Relaxed structures: Fe2PdNi

The amount of Co in Fe2PdNi was varied, by putting it in place of one Ni atom in cells of 32 and 16 atoms. In each cell the atoms and the lattice relaxed.

Co substituting for Ni in Fe2PdNi (P4/mmm), 12.5% Co, spin-polarized, relaxed in PBEsol (VASP):
{"group": "I4/mmm", "cell": {"a": 10.247, "c": 7.319}, "sites": [["Co", "2a", 0, 0, 0], ["Fe", "16k", 0.125, 0.375, 0.25], ["Fe", "16m", 0.1243, 0.1243, 0.2484], ["Ni", "2b", 0, 0, 0.5], ["Ni", "4c", 0, 0.5, 0], ["Ni", "8h", 0.2499, 0.2499, 0.5], ["Pd", "8i", 0, 0.2516, 0], ["Pd", "8j", 0, 0.2498, 0.5]]}

Co substituting for Ni in Fe2PdNi (P4/mmm), 25% Co, spin-polarized, relaxed in PBEsol (VASP):
{"group": "I4/mmm", "cell": {"a": 7.258, "c": 7.291}, "sites": [["Co", "2a", 0, 0, 0], ["Fe", "16n", 0, 0.2486, 0.2479], ["Ni", "2b", 0, 0, 0.5], ["Ni", "4c", 0, 0.5, 0], ["Pd", "8h", 0.2479, 0.2479, 0.5]]}
